Relaxed structures: CdHgSeTe

In CdHgSeTe, every Cd atom was replaced by Mg or Zn. Each began in the structure of CdHgSeTe, and the atoms and the lattice relaxed within its symmetry.

ZnHgSeTe (Pmm2), held on the lattice of CdHgSeTe, relaxed in PBE (VASP):
{"group": "Pmm2", "cell": {"a": 4.558, "b": 4.564, "c": 6.419}, "sites": [["Hg", "1a", 0, 0, 0.9855], ["Se", "1b", 0, 0.5, 0.7264], ["Te", "1c", 0.5, 0, 0.273], ["Zn", "1d", 0.5, 0.5, 0.5151]]}
